Relaxed structures from a DFT study of interstitial N in HfO2 (Pca21)

They can include metastable forms and reference structures, such as a clean host or a free molecule. Learned potentials proposed many of the starting structures, and made any amorphous part.

A periodic cell (Hf64NO128, charge +1), relaxed in r2SCAN:
193
Lattice="0 10.0601 10.1175 0 10.0601 -10.1175 -10.4923 10.0601 0" pbc="T T T"
O -1.234 10.185 -8.912
O -3.806 14.859 -8.848
O -6.436 15.28 -8.84
O -1.638 12.707 -8.347
O -7.179 17.97 -8.286
Hf -0.164 8.899 -7.59
Hf -2.84 11.101 -7.565
Hf -5.402 13.913 -7.574
Hf -8.032 16.263 -7.569
O -1.395 10.252 -6.332
O -4.032 14.907 -6.314
O -6.654 15.267 -6.32
O -9.239 19.875 -6.313
O -0.698 7.891 -5.783
O -3.301 12.229 -5.801
O -5.936 12.915 -5.769
O -8.563 17.238 -5.756
O -3.341 17.276 -5.789
O -5.957 17.936 -5.773
O -0.689 13.058 -5.563
O -8.488 22.238 -5.632
Hf -10.318 16.268 -5.054
Hf -10.303 21.333 -5.07
Hf -2.428 8.877 -5.036
Hf -5.066 11.241 -5.038
Hf -7.695 13.919 -5.05
Hf -2.47 13.91 -4.993
Hf -5.076 16.264 -5.041
Hf -7.703 18.927 -5.031
O -1.216 5.232 -3.804
O -3.827 9.876 -3.796
O -6.447 10.254 -3.78
O -1.2 10.267 -3.805
O -9.079 14.898 -3.786
O -3.85 14.913 -3.772
O -6.46 15.277 -3.783
O -1.217 15.301 -3.764
O -9.088 19.934 -3.79
O -3.824 19.945 -3.789
O -6.453 20.302 -3.787
O -9.062 24.969 -3.747
O -4.545 12.242 -3.251
O -1.922 17.932 -3.261
O -1.91 7.902 -3.245
O -7.174 12.911 -3.24
O -1.96 12.946 -3.171
O -9.79 17.266 -3.24
O -4.539 17.273 -3.245
O -7.172 17.943 -3.222
O -9.796 22.282 -3.208
O -7.147 22.99 -3.201
Hf -0.184 3.854 -2.565
Hf -2.793 6.223 -2.542
Hf -5.422 8.885 -2.511
Hf -0.162 8.903 -2.529
Hf -8.04 11.228 -2.529
Hf -2.798 11.231 -2.512
Hf -5.438 13.916 -2.511
Hf -0.175 13.914 -2.516
Hf -8.054 16.262 -2.511
Hf -2.802 16.253 -2.513
Hf -5.418 18.945 -2.514
Hf -8.047 21.295 -2.526
O -1.415 5.222 -1.279
O -4.043 9.87 -1.261
O -1.415 10.241 -1.269
O -4.058 14.887 -1.255
O -6.685 15.265 -1.251
O -1.42 15.273 -1.25
O -9.277 19.93 -1.262
O -4.042 19.934 -1.259
O -6.659 20.312 -1.261
O -6.676 10.248 -1.245
O -9.314 14.886 -1.236
O -9.283 24.958 -1.242
O -0.833 2.78 -0.911
O -3.329 7.198 -0.713
O -5.962 7.888 -0.7
O -0.702 7.881 -0.709
O -8.661 12.223 -0.701
O -3.347 12.224 -0.698
O -5.998 12.9 -0.703
O -0.703 12.914 -0.699
O -3.345 17.233 -0.709
O -8.582 17.255 -0.694
O -5.955 17.94 -0.707
O -0.714 17.932 -0.734
O -8.562 22.288 -0.702
O -3.343 22.297 -0.726
O -5.938 22.982 -0.698
O -8.56 27.312 -0.688
Hf -10.431 11.134 -0.213
Hf -2.455 3.895 -0.076
Hf -5.076 6.207 0.004
Hf -7.712 8.897 0.024
Hf -2.441 8.884 0.008
Hf -5.083 11.228 0.013
Hf -7.736 13.902 0.011
Hf -2.451 13.91 0.008
Hf -5.091 16.242 0.015
Hf -10.323 16.27 0.027
Hf -2.468 18.895 -0.001
Hf -7.696 18.954 -0.004
Hf -10.312 21.295 0.009
Hf -5.073 21.291 -0.001
Hf -7.689 23.969 0.022
Hf -10.317 26.322 0.009
O -9.108 10.034 1.238
O -1.246 5.193 1.265
O -3.831 9.864 1.267
O -6.45 10.235 1.291
O -1.204 10.246 1.26
O -9.067 14.916 1.33
O -3.833 14.892 1.267
O -6.464 15.251 1.277
O -1.2 15.275 1.269
O -9.076 19.921 1.267
O -3.864 19.88 1.266
O -6.451 20.316 1.272
O -9.063 24.971 1.281
N -0.173 2.473 1.409
O -4.549 7.185 1.806
O -1.917 7.886 1.822
O -4.574 12.226 1.82
O -7.266 12.896 1.835
O -1.921 12.915 1.817
O -4.555 17.241 1.825
O -1.924 17.935 1.82
O -7.167 17.952 1.809
O -9.77 22.297 1.81
O -4.427 22.31 1.807
O -7.123 22.964 1.818
O -9.768 27.362 1.799
O -9.8 17.24 1.854
Hf -2.817 6.214 2.53
Hf -5.405 8.872 2.546
Hf -0.168 8.894 2.539
Hf -2.801 11.235 2.532
Hf -5.428 13.912 2.547
Hf -0.167 13.916 2.535
Hf -2.796 16.253 2.535
Hf -5.437 18.924 2.531
Hf -8.037 21.288 2.536
Hf -7.979 11.181 2.613
O -9.982 12.14 2.581
Hf -8.009 16.289 2.565
Hf -0.129 4.091 2.722
O -1.424 5.282 3.825
O -4.036 9.869 3.798
O -6.633 10.229 3.812
O -1.418 10.249 3.78
O -4.043 14.896 3.788
O -6.642 15.28 3.813
O -1.411 15.282 3.787
O -9.281 19.947 3.785
O -4.025 19.915 3.794
O -6.645 20.311 3.802
O -9.284 24.964 3.798
O -9.215 14.964 3.89
O -3.333 12.231 4.33
O -5.946 12.913 4.345
O -0.7 12.921 4.33
O -5.95 17.944 4.339
O -8.566 22.298 4.339
O -0.692 7.915 4.376
O -8.57 17.299 4.361
O -3.321 17.257 4.357
Hf -2.455 13.92 5.039
Hf -2.46 8.894 5.057
Hf -5.065 11.227 5.069
Hf -7.667 13.918 5.121
Hf -10.306 16.321 5.144
Hf -5.066 16.263 5.064
Hf -7.686 18.963 5.072
Hf -10.32 21.298 5.054
O -1.21 10.25 6.304
O -3.828 14.91 6.322
O -6.436 15.276 6.343
O -9.075 19.938 6.306
O -1.931 12.919 6.798
O -4.541 12.235 6.868
O -9.767 17.259 6.902
O -4.538 17.268 6.881
O -7.159 17.947 6.879
O -9.789 22.277 6.871
Hf -0.194 8.862 7.546
Hf -2.801 11.264 7.573
Hf -5.408 13.909 7.607
Hf -8.018 16.263 7.63
O -1.448 10.185 8.795
O -9.271 19.857 8.802
O -4.01 14.895 8.856
O -6.641 15.273 8.869

A periodic cell (Hf64NO128, charge +3), relaxed in r2SCAN:
193
Lattice="0 10.0601 10.1175 0 10.0601 -10.1175 -10.4923 10.0601 0" pbc="T T T"
O -3.8 14.883 -8.865
O -6.433 15.255 -8.868
O -1.21 10.224 -8.838
O -9.076 19.896 -8.846
O -1.875 12.882 -8.326
O -7.158 17.889 -8.307
Hf -0.188 8.828 -7.566
Hf -2.798 11.23 -7.57
Hf -5.408 13.911 -7.587
Hf -8.036 16.227 -7.584
O -1.413 10.236 -6.319
O -4.021 14.9 -6.333
O -6.652 15.264 -6.34
O -9.288 19.914 -6.321
O -6.682 20.265 -6.283
O -0.712 7.874 -5.776
O -3.326 12.232 -5.775
O -5.941 12.928 -5.757
O -0.712 12.912 -5.779
O -8.57 17.245 -5.763
O -3.324 17.278 -5.792
O -5.961 17.927 -5.751
O -8.587 22.303 -5.832
Hf -5.059 11.243 -5.063
Hf -7.693 13.914 -5.061
Hf -2.438 13.91 -5.06
Hf -10.318 16.249 -5.067
Hf -5.049 16.267 -5.081
Hf -2.456 8.885 -5.043
Hf -7.7 18.922 -5.019
Hf -10.331 21.299 -5.042
O -1.198 5.224 -3.792
O -3.837 9.888 -3.787
O -6.454 10.255 -3.809
O -1.215 10.262 -3.796
O -9.075 14.905 -3.797
O -3.839 14.9 -3.808
O -6.457 15.301 -3.841
O -1.215 15.277 -3.789
O -9.076 19.95 -3.8
O -3.818 19.937 -3.793
O -6.434 20.305 -3.785
O -9.073 24.966 -3.791
O -9.776 17.291 -3.259
O -9.777 22.304 -3.263
O -7.136 22.957 -3.299
O -1.91 7.896 -3.239
O -4.546 12.252 -3.228
O -7.12 12.941 -3.191
O -1.917 12.92 -3.244
O -4.528 17.258 -3.247
O -7.149 17.977 -3.223
O -1.894 17.957 -3.229
Hf -7.968 11.173 -2.622
Hf -5.371 13.998 -2.638
Hf -8.061 16.325 -2.594
Hf -0.168 3.85 -2.547
Hf -2.777 6.197 -2.522
Hf -5.4 8.865 -2.533
Hf -0.171 8.92 -2.543
Hf -2.794 11.243 -2.516
Hf -0.163 13.915 -2.514
Hf -2.772 16.271 -2.535
Hf -5.387 18.962 -2.519
Hf -8.023 21.298 -2.524
O -6.586 15.399 -1.35
O -1.397 5.197 -1.258
O -3.991 9.81 -1.26
O -6.61 10.237 -1.283
O -1.395 10.26 -1.268
O -4.048 14.869 -1.267
O -9.294 14.952 -1.285
O -1.416 15.281 -1.261
O -9.263 19.911 -1.266
O -4.018 19.941 -1.263
O -6.646 20.316 -1.266
O -9.28 24.974 -1.264
O -0.559 2.846 -0.705
O -3.298 7.179 -0.708
O -5.929 7.875 -0.721
O -0.684 7.907 -0.737
O -3.376 12.215 -0.704
O -0.716 12.91 -0.715
O -8.525 17.196 -0.662
O -3.3 17.256 -0.729
O -5.917 17.985 -0.687
O -0.678 17.974 -0.696
O -8.575 22.297 -0.734
O -3.287 22.296 -0.721
O -5.94 22.972 -0.735
O -8.58 27.354 -0.736
O -8.139 12.353 -0.585
O -5.974 13.07 -0.477
Hf -2.425 3.849 0.01
Hf -5.053 6.18 -0.003
Hf -7.65 8.845 0.026
Hf -2.42 8.871 -0.004
Hf -2.44 13.901 0.002
Hf -7.766 14.411 -0.049
Hf -10.373 16.326 0.036
Hf -5.011 16.319 -0.005
Hf -2.45 18.95 0.001
Hf -7.681 18.958 0.007
Hf -10.303 21.287 0.007
Hf -5.063 21.302 0.006
Hf -7.684 23.972 0
Hf -10.317 26.318 0.007
Hf -4.984 11.08 0.069
Hf -10.387 11.183 0.089
N -6.926 12.201 0.151
O -1.188 5.202 1.277
O -3.808 9.859 1.271
O -6.417 10.126 1.343
O -1.203 10.251 1.271
O -3.818 14.91 1.264
O -9.086 14.975 1.315
O -6.458 15.316 1.259
O -1.202 15.269 1.262
O -9.065 19.941 1.264
O -3.817 19.931 1.268
O -6.441 20.312 1.258
O -9.071 24.952 1.256
O -7.201 12.801 1.416
O -4.526 7.174 1.812
O -1.895 7.87 1.789
O -9.745 12.221 1.816
O -4.566 12.228 1.815
O -1.926 12.917 1.819
O -9.789 17.298 1.826
O -4.522 17.265 1.808
O -1.913 17.939 1.805
O -7.159 17.974 1.834
O -9.78 22.289 1.819
O -4.525 22.289 1.815
O -7.153 22.971 1.812
O -9.788 27.295 1.827
Hf -2.776 6.194 2.528
Hf -0.175 8.912 2.546
Hf -0.165 13.907 2.528
Hf -5.319 13.968 2.547
Hf -2.77 16.268 2.537
Hf -5.403 18.959 2.527
Hf -8.03 21.295 2.535
Hf -0.166 3.84 2.558
Hf -5.402 8.813 2.589
Hf -8.09 11.092 2.615
Hf -2.785 11.242 2.558
Hf -8.049 16.346 2.608
O -1.408 5.208 3.798
O -4.046 9.884 3.8
O -1.415 10.258 3.813
O -9.286 14.91 3.81
O -4.028 14.901 3.79
O -6.653 15.25 3.763
O -1.407 15.268 3.797
O -9.278 19.937 3.801
O -4.032 19.93 3.8
O -6.641 20.311 3.789
O -9.278 24.939 3.795
O -6.005 12.865 4.189
O -0.704 7.889 4.345
O -3.34 12.255 4.336
O -3.321 17.259 4.339
O -5.954 17.934 4.329
O -0.69 12.91 4.357
O -8.578 17.268 4.372
O -8.552 22.275 4.375
Hf -7.676 18.949 5.048
Hf -2.436 8.886 5.078
Hf -5.079 11.238 5.059
Hf -7.701 13.921 5.06
Hf -2.429 13.91 5.076
Hf -10.334 16.267 5.084
Hf -5.062 16.275 5.074
Hf -10.305 21.294 5.079
O -1.181 10.251 6.346
O -3.814 14.902 6.313
O -6.446 15.267 6.3
O -9.059 19.908 6.322
O -4.516 12.246 6.845
O -1.877 12.911 6.877
O -9.787 17.269 6.885
O -4.522 17.254 6.866
O -7.143 17.949 6.861
O -9.707 22.296 6.923
Hf -0.146 8.899 7.624
Hf -2.785 11.231 7.591
Hf -5.406 13.918 7.586
Hf -8.038 16.266 7.588
O -4.022 14.892 8.842
O -6.656 15.276 8.838
O -1.411 10.253 8.876
O -9.247 20.095 8.865

A periodic cell (Hf64NO128, charge -2, atomic moments summing to 0.8 μB), relaxed in r2SCAN:
193
Lattice="0 10.0601 10.1175 0 10.0601 -10.1175 -10.4923 10.0601 0" pbc="T T T"
O -1.203 10.265 -8.856
O -6.306 15.082 -8.904
O -9.088 19.916 -8.912
O -3.751 14.934 -8.817
N -6.873 17.556 -8.834
O -1.895 12.918 -8.3
Hf -0.159 8.921 -7.586
Hf -2.78 11.232 -7.594
Hf -5.363 13.899 -7.567
Hf -8.031 16.457 -7.469
O -7.607 18.532 -7.186
O -1.435 10.245 -6.321
O -3.991 14.892 -6.302
O -6.617 15.33 -6.338
O -9.35 20.028 -6.313
O -0.671 7.894 -5.765
O -3.321 12.249 -5.791
O -5.949 12.938 -5.757
O -0.696 12.919 -5.783
O -8.562 22.318 -5.77
O -3.256 17.221 -5.712
O -5.809 18.003 -5.592
O -8.563 17.14 -5.483
Hf -2.433 8.879 -5.057
Hf -5.06 11.252 -5.071
Hf -2.428 13.924 -5.054
Hf -7.692 13.956 -5.074
Hf -7.659 18.946 -5.095
Hf -10.34 16.248 -5.004
Hf -5.024 16.25 -5.022
Hf -10.317 21.322 -5.026
O -1.221 5.202 -3.766
O -3.809 9.9 -3.826
O -1.2 10.248 -3.791
O -6.452 10.274 -3.835
O -9.086 14.868 -3.768
O -3.809 14.894 -3.775
O -6.445 15.279 -3.795
O -1.19 15.282 -3.788
O -9.065 19.924 -3.803
O -3.82 19.937 -3.8
O -6.443 20.308 -3.782
O -9.062 24.968 -3.796
O -4.531 12.24 -3.253
O -7.16 12.934 -3.251
O -1.896 12.914 -3.254
O -1.915 7.888 -3.242
O -4.526 17.235 -3.188
O -7.165 17.956 -3.193
O -1.915 17.954 -3.235
O -9.77 22.297 -3.224
O -7.156 22.981 -3.248
O -9.831 17.219 -3.147
Hf -5.398 8.909 -2.603
Hf -8.04 11.251 -2.553
Hf -0.17 3.852 -2.508
Hf -2.82 6.212 -2.491
Hf -0.161 8.886 -2.521
Hf -2.783 11.238 -2.529
Hf -5.417 13.915 -2.517
Hf -0.154 13.929 -2.515
Hf -8.044 16.267 -2.53
Hf -2.776 16.268 -2.51
Hf -5.422 18.935 -2.535
Hf -8.019 21.288 -2.53
O -4.029 9.882 -1.302
O -6.634 10.272 -1.309
O -1.401 10.256 -1.268
O -4.032 14.899 -1.256
O -6.661 15.274 -1.262
O -1.405 15.274 -1.253
O -9.271 19.929 -1.268
O -4.033 19.931 -1.271
O -6.651 20.297 -1.266
O -9.291 24.971 -1.258
O -1.424 5.225 -1.25
O -9.284 14.899 -1.248
O -5.932 7.868 -0.935
O -8.64 27.388 -0.845
O -0.7 2.863 -0.711
O -3.331 7.229 -0.693
O -0.69 7.897 -0.708
O -8.562 12.243 -0.734
O -3.318 12.238 -0.726
O -5.936 12.915 -0.712
O -0.696 12.916 -0.719
O -8.549 17.254 -0.698
O -3.309 17.254 -0.695
O -5.929 17.948 -0.7
O -0.704 17.95 -0.714
O -8.556 22.289 -0.711
O -3.317 22.304 -0.714
O -5.952 22.95 -0.739
Hf -7.659 8.886 -0.087
Hf -2.456 3.877 0.019
Hf -2.438 8.9 0.007
Hf -10.305 11.235 -0.01
Hf -5.058 11.216 0.003
Hf -7.68 13.902 0.018
Hf -2.435 13.908 0.019
Hf -10.303 16.272 0.002
Hf -5.061 16.258 0.005
Hf -7.679 18.942 0.001
Hf -2.438 18.946 0
Hf -10.294 21.304 -0.002
Hf -5.066 21.292 -0.011
Hf -7.676 23.987 0.046
Hf -10.281 26.331 0.017
Hf -5.126 6.314 0.124
O -3.811 9.899 1.223
O -6.467 10.226 1.243
O -1.155 5.212 1.272
O -1.183 10.259 1.263
O -9.048 14.901 1.268
O -3.809 14.905 1.268
O -6.43 15.264 1.268
O -1.181 15.283 1.27
O -9.06 19.938 1.258
O -3.817 19.929 1.258
O -6.434 20.3 1.252
O -9.021 25.029 1.279
O -1.871 7.896 1.802
O -9.755 12.225 1.795
O -4.526 12.238 1.804
O -7.149 12.89 1.829
O -1.901 12.918 1.815
O -9.762 17.269 1.805
O -4.527 17.26 1.81
O -7.146 17.948 1.81
O -1.906 17.962 1.818
O -9.769 22.316 1.801
O -4.516 22.288 1.793
O -7.142 22.94 1.84
O -9.796 27.345 1.835
O -4.424 7.228 1.906
Hf -0.134 3.84 2.528
Hf -0.152 8.892 2.524
Hf -8.023 11.159 2.537
Hf -2.793 11.214 2.523
Hf -5.408 13.903 2.546
Hf -0.14 13.938 2.539
Hf -8.024 16.263 2.528
Hf -2.776 16.268 2.528
Hf -5.399 18.949 2.522
Hf -8.031 21.297 2.534
Hf -2.732 6.215 2.556
Hf -5.558 8.816 2.586
O -1.369 5.208 3.805
O -3.999 9.853 3.769
O -1.39 10.259 3.787
O -9.262 14.907 3.787
O -4.018 14.912 3.792
O -6.647 15.297 3.792
O -1.41 15.281 3.801
O -9.276 19.945 3.785
O -4.036 19.944 3.78
O -6.646 20.316 3.772
O -9.283 24.964 3.815
O -6.555 10.428 3.85
O -0.689 7.891 4.324
O -3.31 12.237 4.33
O -0.692 12.93 4.345
O -8.567 17.273 4.313
O -3.309 17.272 4.317
O -5.932 17.954 4.324
O -8.563 22.304 4.348
O -5.897 12.982 4.383
Hf -2.445 8.896 5.05
Hf -10.304 16.266 5.049
Hf -7.691 18.954 5.034
Hf -5.043 11.239 5.059
Hf -7.67 13.912 5.065
Hf -2.445 13.917 5.069
Hf -5.059 16.265 5.054
Hf -10.314 21.302 5.059
O -1.193 10.242 6.318
O -3.822 14.908 6.335
O -6.43 15.294 6.331
O -9.063 19.941 6.297
O -9.787 17.275 6.82
O -4.502 17.293 6.809
O -7.158 17.956 6.798
O -4.528 12.247 6.894
O -1.907 12.905 6.866
O -9.791 22.292 6.871
Hf -0.161 8.878 7.587
Hf -2.794 11.237 7.596
Hf -5.416 13.934 7.624
Hf -8.025 16.279 7.577
O -9.296 19.977 8.8
O -1.415 10.248 8.852
O -4.074 14.944 8.886
O -6.708 15.275 8.86

A periodic cell (Hf64NO128, atomic moments summing to 0.8 μB), relaxed in r2SCAN:
193
Lattice="0 10.0601 10.1175 0 10.0601 -10.1175 -10.4923 10.0601 0" pbc="T T T"
O -3.831 14.916 -8.861
O -6.455 15.296 -8.858
O -1.28 10.207 -8.806
O -9.146 19.872 -8.849
O -1.934 12.913 -8.31
O -7.176 17.97 -8.325
Hf -0.177 8.861 -7.552
Hf -2.817 11.234 -7.57
Hf -5.42 13.93 -7.602
Hf -8.039 16.279 -7.585
O -1.422 10.246 -6.307
O -4.047 14.911 -6.327
O -6.66 15.286 -6.33
O -9.276 19.925 -6.315
O -0.705 7.88 -5.756
O -3.331 12.239 -5.769
O -5.943 12.916 -5.832
O -8.572 17.267 -5.775
O -3.333 17.263 -5.77
O -5.959 17.959 -5.79
O -0.719 12.943 -5.726
O -8.556 22.282 -5.728
Hf -5.074 11.259 -5.06
Hf -7.685 13.908 -5.076
Hf -5.088 16.273 -5.058
Hf -7.7 18.961 -5.06
Hf -10.319 21.302 -5.063
Hf -2.454 8.889 -5.04
Hf -2.462 13.923 -5.041
Hf -10.31 16.256 -5.045
O -1.178 5.201 -3.78
O -3.829 9.879 -3.792
O -6.444 10.207 -3.846
O -1.204 10.254 -3.788
O -9.054 14.889 -3.78
O -3.848 14.904 -3.793
O -6.457 15.268 -3.798
O -1.218 15.283 -3.79
O -9.08 19.94 -3.796
O -3.835 19.935 -3.795
O -6.457 20.315 -3.803
O -9.076 24.97 -3.787
O -7.083 12.848 -3.379
O -9.782 17.27 -3.251
O -1.917 7.885 -3.24
O -4.532 12.233 -3.236
O -1.927 12.933 -3.227
O -4.542 17.268 -3.248
O -7.164 17.953 -3.247
O -1.919 17.951 -3.243
O -9.797 22.298 -3.239
O -7.169 22.992 -3.225
Hf -8.012 11.149 -2.736
Hf -0.124 3.832 -2.517
Hf -2.783 6.195 -2.512
Hf -5.412 8.88 -2.525
Hf -0.17 8.892 -2.527
Hf -2.791 11.24 -2.52
Hf -5.428 13.916 -2.519
Hf -0.171 13.922 -2.518
Hf -8.047 16.275 -2.514
Hf -2.797 16.256 -2.536
Hf -5.428 18.952 -2.528
Hf -8.051 21.304 -2.527
O -1.422 5.194 -1.257
O -4.048 9.881 -1.268
O -1.418 10.249 -1.263
O -6.693 10.296 -1.312
O -8.384 12.599 -1.274
O -4.019 14.9 -1.271
O -6.62 15.328 -1.279
O -1.409 15.298 -1.262
O -9.291 19.945 -1.271
O -4.053 19.938 -1.264
O -6.668 20.32 -1.274
O -9.285 24.984 -1.259
O -9.308 14.981 -1.248
O -0.646 2.829 -0.704
O -3.334 7.214 -0.72
O -5.962 7.921 -0.718
O -0.715 7.89 -0.721
O -3.316 12.23 -0.705
O -0.703 12.931 -0.715
O -8.571 17.287 -0.703
O -3.326 17.259 -0.733
O -5.941 17.969 -0.703
O -0.701 17.977 -0.698
O -8.578 22.305 -0.719
O -3.313 22.296 -0.716
O -5.947 22.992 -0.714
O -8.596 27.376 -0.733
O -5.909 12.972 -0.641
Hf -2.448 3.861 0.012
Hf -5.082 6.225 0.003
Hf -7.716 8.935 -0.012
Hf -2.459 8.899 0.005
Hf -5.069 11.256 0.001
N -8.604 12.211 -0.005
Hf -2.448 13.925 0.004
Hf -10.333 16.28 0.018
Hf -5.052 16.28 -0.007
Hf -2.489 18.927 0.018
Hf -7.698 18.962 0.002
Hf -10.324 21.301 0
Hf -5.076 21.305 0
Hf -7.698 23.988 0.002
Hf -10.324 26.336 0.011
Hf -10.461 11.143 0.079
Hf -7.616 14.046 0.118
O -6.49 10.286 1.241
O -9.083 19.944 1.246
O -1.213 5.216 1.272
O -3.848 9.883 1.261
O -1.216 10.255 1.262
O -9.085 14.919 1.304
O -3.828 14.91 1.27
O -6.429 15.327 1.293
O -1.206 15.277 1.265
O -3.853 19.934 1.267
O -6.456 20.32 1.252
O -9.071 24.974 1.262
O -4.548 7.217 1.813
O -1.925 7.888 1.802
O -4.549 12.231 1.833
O -1.923 12.922 1.81
O -9.788 17.275 1.824
O -4.528 17.278 1.799
O -1.919 17.925 1.814
O -7.173 17.967 1.83
O -9.791 22.301 1.805
O -4.542 22.301 1.805
O -7.167 22.989 1.797
O -9.801 27.301 1.836
O -9.916 12.137 2.021
O -7.156 13.009 1.998
Hf -2.805 6.21 2.535
Hf -5.438 8.905 2.523
Hf -0.183 8.891 2.525
Hf -2.802 11.242 2.534
Hf -8.08 11.266 2.526
Hf -0.172 13.923 2.53
Hf -2.795 16.259 2.548
Hf -5.417 18.956 2.522
Hf -8.04 21.301 2.516
Hf -0.189 3.855 2.569
Hf -5.393 13.918 2.583
Hf -8.047 16.284 2.567
O -1.427 5.22 3.8
O -4.047 9.876 3.791
O -1.426 10.241 3.79
O -6.671 10.268 3.775
O -9.292 14.903 3.815
O -4.022 14.912 3.818
O -6.652 15.3 3.814
O -1.41 15.28 3.803
O -9.284 19.927 3.757
O -4.051 19.947 3.799
O -6.663 20.308 3.772
O -9.282 24.961 3.796
O -0.71 7.887 4.338
O -3.32 12.236 4.349
O -0.715 12.911 4.316
O -3.331 17.275 4.346
O -5.947 17.938 4.326
O -8.571 22.279 4.318
O -5.911 12.952 4.415
O -8.587 17.252 4.35
Hf -7.683 18.92 5.011
Hf -10.339 21.288 5.018
Hf -2.457 8.885 5.065
Hf -5.072 11.237 5.067
Hf -7.687 13.92 5.07
Hf -2.432 13.915 5.081
Hf -10.335 16.265 5.076
Hf -5.068 16.266 5.076
O -1.209 10.25 6.327
O -3.816 14.908 6.334
O -6.449 15.287 6.336
O -9.101 19.866 6.255
O -9.778 22.284 6.763
O -4.536 12.235 6.886
O -1.898 12.915 6.888
O -9.803 17.259 6.883
O -4.538 17.267 6.88
O -7.167 17.952 6.857
Hf -0.181 8.888 7.595
Hf -2.802 11.238 7.589
Hf -5.417 13.924 7.597
Hf -8.046 16.277 7.594
O -9.3 20.066 8.809
O -1.456 10.225 8.868
O -4.047 14.915 8.858
O -6.666 15.299 8.857
